Relaxed structures: MoAl4

In MoAl4, one Mo atom in 6 (11-fold site) was replaced by Ag or Bi. All runs used one cell of 30 atoms, in which the atoms and the lattice relaxed.

MoAl4 (Cm), relaxed in r2SCAN+SOC (our DFT code):
{"group": "Cm", "cell": {"a": 5.239, "b": 17.7, "c": 5.194, "beta": 99.68}, "sites": [["Al", "2a", 0.0129, 0.5, 0.1594], ["Al", "2a", 0.1576, 0, 0.5201], ["Al", "4b", 0.0353, 0.2508, 0.0803], ["Al", "4b", 0.1655, 0.4232, 0.6989], ["Al", "4b", 0.1854, 0.1245, 0.8164], ["Al", "4b", 0.2087, 0.2665, 0.5883], ["Al", "4b", 0.3299, 0.3824, 0.2264], ["Mo", "2a", 0.0009, 0, 0.0008], ["Mo", "4b", 0.3429, 0.1369, 0.3392]]}

Ag substituting for Mo (11-fold site) in MoAl4 (Cm), 1 in 6, relaxed in r2SCAN (our DFT code):
30
Lattice="-4.373 -0.0123 -5.1246 6.1643 0.0514 -5.1027 -2.6883 -8.8843 0.0188" pbc="T T T"
Al 0.839 -2.232 -9.106
Al 0.553 -7.57 -8.608
Al 0.221 -4.729 -8.162
Al -2.172 -8.829 -7.759
Mo 1.959 -6.367 -6.872
Mo -3.318 -6.412 -6.834
Mo -0.648 -2.4 -6.846
Al 1.949 -2.077 -6.344
Al -3.196 -2.015 -6.315
Al -0.723 -6.697 -6.236
Al -4.318 -8.83 -5.885
Al 0.913 -8.73 -5.867
Al 0.726 -4.399 -5.581
Al -4.561 -4.56 -5.473
Al -1.912 -4.351 -5.454
Al 3.309 -4.389 -5.435
Mo 0.935 0.006 -5.141
Al -2.968 -6.68 -4.193
Al 2.297 -6.637 -4.159
Al -0.174 -2.203 -4.229
Al 2.456 -1.41 -3.667
Al -2.797 -1.435 -3.631
Al -0.322 -7.546 -3.506
Al -0.58 -4.798 -3.08
Al -3.299 -4.177 -3.018
Al 1.999 -4.128 -2.969
Al -3.031 -8.799 -2.666
Ag -1.411 -2.407 -1.637
Al -1.613 -6.766 -1.133
Mo -0.01 -0.023 -0.027

Ag substituting for Mo (11-fold site) in MoAl4 (Cm), 1 in 6, relaxed in PBEsol (our DFT code):
30
Lattice="-4.362 -0.0158 -5.1179 6.1689 0.052 -5.1131 -2.6902 -8.8757 0.02" pbc="T T T"
Al 0.813 -2.218 -9.129
Al 0.556 -7.553 -8.614
Al 0.259 -4.719 -8.171
Al -2.152 -8.822 -7.753
Mo 1.971 -6.365 -6.879
Mo -0.631 -2.403 -6.852
Mo -3.303 -6.41 -6.833
Al 1.958 -2.079 -6.338
Al -3.177 -2.028 -6.291
Al -0.711 -6.696 -6.239
Al -4.307 -8.827 -5.89
Al 0.921 -8.731 -5.865
Al 0.735 -4.395 -5.585
Al -4.547 -4.553 -5.477
Al -1.9 -4.358 -5.457
Al 3.317 -4.388 -5.443
Mo 0.938 0.006 -5.143
Al -2.988 -6.689 -4.198
Al 2.279 -6.638 -4.173
Al -0.201 -2.187 -4.238
Al 2.435 -1.408 -3.656
Al -2.819 -1.429 -3.601
Al -0.331 -7.535 -3.504
Al -0.551 -4.784 -3.089
Al -3.266 -4.183 -3.019
Al 2.027 -4.135 -2.975
Al -3.005 -8.792 -2.656
Ag -1.399 -2.4 -1.642
Al -1.609 -6.755 -1.13
Mo -0.01 -0.023 -0.026

Ag substituting for Mo (11-fold site) in MoAl4 (Cm), 1 in 6, relaxed in N12 (VASP):
30
Lattice="-4.3378 -0.0123 -5.1032 6.2075 0.0731 -5.1607 -2.7091 -8.8531 0.0549" pbc="T T T"
Al 0.812 -2.151 -9.176
Al 0.564 -7.515 -8.599
Al 0.382 -4.625 -8.198
Al -2.15 -8.773 -7.736
Mo 1.999 -6.343 -6.903
Mo -0.59 -2.355 -6.882
Mo -3.285 -6.383 -6.815
Al 2.01 -2.089 -6.321
Al -3.108 -2.007 -6.258
Al -0.68 -6.652 -6.213
Al -4.297 -8.781 -5.91
Al 0.93 -8.687 -5.853
Al 0.739 -4.363 -5.588
Al -4.545 -4.534 -5.442
Al 3.311 -4.393 -5.435
Al -1.887 -4.348 -5.437
Mo 0.976 0.018 -5.152
Al -0.244 -2.143 -4.269
Al -3.05 -6.722 -4.195
Al 2.286 -6.609 -4.18
Al 2.419 -1.409 -3.669
Al -2.855 -1.433 -3.556
Al -0.347 -7.464 -3.498
Al -0.459 -4.695 -3.119
Al -3.184 -4.231 -3.001
Al 2.115 -4.175 -2.96
Al -2.968 -8.754 -2.624
Ag -1.36 -2.404 -1.674
Al -1.609 -6.724 -1.089
Mo -0.003 -0.029 -0.028

Ag substituting for Mo (11-fold site) in MoAl4 (Cm), 1 in 6, relaxed in r2SCAN+SOC (our DFT code):
30
Lattice="-4.3726 -0.012 -5.1247 6.1643 0.0523 -5.1033 -2.6888 -8.8839 0.0199" pbc="T T T"
Al 0.84 -2.232 -9.107
Al 0.553 -7.57 -8.607
Al 0.221 -4.728 -8.163
Al -2.172 -8.828 -7.758
Mo 1.959 -6.366 -6.871
Mo -3.319 -6.41 -6.833
Mo -0.647 -2.398 -6.846
Al 1.949 -2.077 -6.343
Al -3.196 -2.014 -6.318
Al -0.723 -6.696 -6.236
Al -4.317 -8.828 -5.883
Al 0.913 -8.728 -5.866
Al 0.726 -4.398 -5.582
Al -4.562 -4.559 -5.471
Al -1.913 -4.35 -5.454
Al 3.309 -4.388 -5.435
Mo 0.936 0.008 -5.142
Al -2.968 -6.679 -4.193
Al 2.298 -6.636 -4.158
Al -0.172 -2.203 -4.229
Al 2.457 -1.408 -3.667
Al -2.796 -1.436 -3.633
Al -0.322 -7.545 -3.505
Al -0.581 -4.796 -3.079
Al -3.3 -4.177 -3.017
Al 1.999 -4.128 -2.969
Al -3.034 -8.799 -2.666
Ag -1.412 -2.407 -1.637
Al -1.613 -6.765 -1.132
Mo -0.01 -0.024 -0.027

Ag substituting for Mo (11-fold site) in MoAl4 (Cm), 1 in 6, relaxed in HSE06 (our DFT code):
30
Lattice="-4.3661 -0.0205 -5.1286 6.1796 0.0654 -5.128 -2.7091 -8.8997 0.0261" pbc="T T T"
Al 0.831 -2.21 -9.13
Al 0.541 -7.565 -8.628
Al 0.264 -4.709 -8.203
Al -2.166 -8.838 -7.755
Mo -3.327 -6.43 -6.854
Mo 1.954 -6.372 -6.907
Mo -0.646 -2.409 -6.876
Al -0.729 -6.714 -6.254
Al 1.949 -2.083 -6.345
Al -3.157 -2.014 -6.281
Al -4.311 -8.847 -5.899
Al 0.92 -8.734 -5.859
Al 0.724 -4.394 -5.613
Al -4.567 -4.574 -5.497
Al -1.913 -4.376 -5.466
Al 3.301 -4.404 -5.456
Mo 0.959 0.011 -5.147
Al -0.209 -2.167 -4.275
Al -3.021 -6.731 -4.219
Al 2.266 -6.66 -4.187
Al 2.434 -1.404 -3.655
Al -2.835 -1.436 -3.587
Al -0.35 -7.541 -3.505
Al -0.534 -4.768 -3.108
Al -3.274 -4.211 -3.029
Al 2.037 -4.157 -2.975
Al -3.028 -8.81 -2.647
Ag -1.385 -2.395 -1.646
Al -1.631 -6.785 -1.128
Mo 0 -0.025 -0.013

Bi substituting for Mo (11-fold site) in MoAl4 (Cm), 1 in 6, relaxed in r2SCAN (our DFT code):
30
Lattice="-4.4103 -0.074 -5.1736 6.2478 0.06 -5.1767 -2.7772 -9.0277 -0.0314" pbc="T T T"
Al 0.949 -2.3 -9.023
Al 0.532 -7.549 -8.917
Al 0.172 -4.8 -8.303
Al -2.26 -8.998 -7.916
Mo 1.928 -6.523 -7.073
Mo -3.411 -6.585 -7.006
Mo -0.665 -2.528 -6.97
Al -0.784 -6.869 -6.427
Al 1.924 -2.232 -6.363
Al -4.401 -8.991 -6.078
Al 0.86 -8.809 -5.951
Al -2.913 -2.193 -5.795
Al -1.937 -4.607 -5.665
Al 0.688 -4.558 -5.725
Al 3.254 -4.556 -5.564
Al -4.619 -4.84 -5.485
Mo 0.953 -0.038 -5.239
Al -3.01 -6.815 -4.352
Al -0.267 -2.24 -4.421
Al 2.204 -6.734 -4.305
Al -0.39 -7.715 -3.634
Al 2.364 -1.457 -3.641
Al -0.639 -5.029 -3.301
Al -3 -1.199 -3.331
Al -3.306 -4.263 -3.106
Al 1.93 -4.185 -3.086
Al -3.031 -8.848 -2.821
Bi -1.101 -2.339 -1.602
Al -1.697 -6.88 -1.306
Mo -2.769 -9.024 -0.06

Bi substituting for Mo (11-fold site) in MoAl4 (Cm), 1 in 6, relaxed in PBEsol (our DFT code):
30
Lattice="-4.4047 -0.0704 -5.1743 6.2604 0.0912 -5.1952 -2.8027 -8.9942 -0.0008" pbc="T T T"
Al 0.905 -2.27 -9.066
Al 0.499 -7.577 -8.821
Al 0.18 -4.783 -8.29
Al -2.233 -8.931 -7.88
Mo -3.418 -6.529 -6.975
Mo 1.927 -6.484 -7.04
Mo -0.635 -2.482 -6.981
Al -0.804 -6.787 -6.368
Al 1.937 -2.177 -6.407
Al -2.951 -2.085 -6.082
Al -4.381 -8.912 -6.019
Al 0.841 -8.743 -5.936
Al 0.676 -4.506 -5.711
Al -1.959 -4.504 -5.6
Al -4.626 -4.784 -5.462
Al 3.243 -4.489 -5.52
Mo 0.975 -0.008 -5.238
Al -0.254 -2.195 -4.421
Al -3.077 -6.797 -4.321
Al 2.19 -6.685 -4.279
Al 2.431 -1.458 -3.713
Al -0.401 -7.671 -3.586
Al -2.956 -1.354 -3.501
Al -0.632 -4.978 -3.274
Al -3.333 -4.287 -3.053
Al 1.934 -4.158 -3.044
Al -2.996 -8.823 -2.769
Bi -1.184 -2.352 -1.603
Al -1.707 -6.828 -1.231
Mo -2.801 -8.991 -0.032

Bi substituting for Mo (11-fold site) in MoAl4 (Cm), 1 in 6, relaxed in r2SCAN+SOC (our DFT code):
30
Lattice="-4.4115 -0.0818 -5.1716 6.2522 0.0622 -5.1769 -2.7871 -9.0306 -0.0372" pbc="T T T"
Al 0.947 -2.302 -9.02
Al 0.53 -7.55 -8.931
Al 0.168 -4.802 -8.308
Al -2.272 -9.006 -7.923
Mo 1.921 -6.53 -7.082
Mo -3.421 -6.593 -7.011
Mo -0.67 -2.536 -6.967
Al -0.792 -6.879 -6.441
Al 1.922 -2.246 -6.359
Al -4.41 -9.001 -6.089
Al 0.855 -8.812 -5.947
Al -2.901 -2.199 -5.764
Al -1.946 -4.618 -5.674
Al 0.68 -4.569 -5.73
Al 3.248 -4.557 -5.571
Al -4.633 -4.856 -5.483
Mo 0.955 -0.043 -5.241
Al -3.014 -6.82 -4.359
Al -0.256 -2.25 -4.42
Al 2.197 -6.733 -4.312
Al -0.399 -7.716 -3.643
Al 2.364 -1.457 -3.639
Al -0.647 -5.033 -3.308
Al -3.01 -1.198 -3.306
Al -3.309 -4.261 -3.108
Al 1.924 -4.186 -3.095
Al -3.037 -8.85 -2.829
Bi -1.07 -2.33 -1.599
Al -1.708 -6.884 -1.317
Mo -2.778 -9.023 -0.063

Bi substituting for Mo (11-fold site) in MoAl4 (Cm), 1 in 6, relaxed in HSE06 (our DFT code):
30
Lattice="-4.4129 -0.1232 -5.1599 6.3005 0.1185 -5.205 -2.8825 -9.0351 -0.0286" pbc="T T T"
Al 0.856 -2.282 -9.077
Al 0.477 -7.64 -8.841
Al 0.181 -4.802 -8.343
Al -2.285 -8.992 -7.888
Mo 1.885 -6.523 -7.091
Mo -3.487 -6.604 -6.999
Mo -0.662 -2.531 -6.973
Al -0.862 -6.844 -6.414
Al 1.919 -2.244 -6.388
Al -4.428 -8.995 -6.046
Al -2.939 -2.111 -6.039
Al 0.824 -8.755 -5.908
Al 0.629 -4.569 -5.754
Al -2.01 -4.573 -5.601
Al 3.208 -4.508 -5.555
Al -4.695 -4.835 -5.511
Mo -7.264 -9.138 -5.191
Mo 1.022 -0.024 -5.225
Al -3.174 -6.873 -4.362
Al -0.173 -2.239 -4.437
Al 2.159 -6.695 -4.311
Al 2.434 -1.439 -3.685
Al -0.462 -7.663 -3.624
Al -3.074 -1.438 -3.432
Al -0.659 -4.968 -3.29
Al -3.354 -4.351 -3.062
Al 1.93 -4.193 -3.065
Al -3.007 -8.847 -2.773
Bi -1.148 -2.306 -1.653
Al -1.764 -6.857 -1.249
